Relaxed structures from a DFT study of 3C-SiC (F-43m) with Ga on 3.12% of the C sites (1.5×10²¹ cm⁻³); periodic array of neutral dopants, at the undoped r2SCAN lattice

They can include metastable forms, forms that only their symmetry keeps from distorting, and reference structures, such as a clean host or a free molecule. Many lattices were held, and may come from another functional.

A doped cell (31 C, 1 Ga and 32 Si atoms, net moment 1 μB), relaxed in r2SCAN on the undoped crystal's lattice:
64
Lattice="8.7134 0 0 0 8.7134 0 0 0 8.7134" pbc="T T T"
Si 4.366 0.004 0.004
Si 2.178 2.181 0
Si 6.513 2.202 0.005
Si 4.379 4.332 0.004
Si 0 4.354 0
Si 6.526 6.531 0.004
Si 8.545 0.137 0.17
Si 2.349 6.397 0.17
C 1.09 1.136 1.14
C 5.446 1.096 1.095
C 3.271 3.263 1.092
C 7.622 3.271 1.092
C 1.089 5.399 1.14
C 5.446 5.439 1.095
C 3.333 7.632 1.154
C 7.559 7.617 1.154
Si 2.183 0.004 2.188
Si 6.507 0.003 2.207
Si 4.357 2.18 2.179
Si 8.71 2.202 2.201
Si 2.183 4.332 2.201
Si 6.535 4.355 2.179
Si 4.385 6.532 2.207
Si 8.709 6.532 2.187
C 3.274 1.096 3.267
C 7.619 1.097 3.268
C 1.089 3.267 3.268
C 5.446 3.267 3.268
C 3.273 5.438 3.268
C 7.619 5.439 3.267
C 1.09 7.624 3.268
C 5.446 7.624 3.267
Si 4.386 0.003 4.328
Si 8.709 0.003 4.348
Si 2.183 2.202 4.334
Si 8.709 4.332 4.334
Si 2.183 6.531 4.348
Si 6.507 6.532 4.328
Si 6.535 2.18 4.357
Si 4.357 4.355 4.356
C 1.088 1.136 5.396
C 5.446 1.096 5.44
C 3.27 3.271 5.443
C 7.622 3.263 5.443
C 1.09 5.399 5.395
C 5.446 5.438 5.44
C 3.333 7.617 5.381
C 7.56 7.631 5.381
Si 2.348 0.138 6.366
Si 8.545 6.397 6.366
Si 6.526 0.003 6.531
Si 0 2.18 6.536
Si 4.379 2.203 6.531
Si 6.513 4.333 6.531
Si 2.178 4.354 6.535
Si 4.366 6.531 6.531
C 3.318 1.136 7.625
C 7.574 1.135 7.624
C 1.089 3.267 7.624
C 5.446 3.267 7.624
C 3.318 5.399 7.623
C 7.574 5.399 7.625
Ga 1.09 7.623 7.625
C 5.446 7.624 7.624
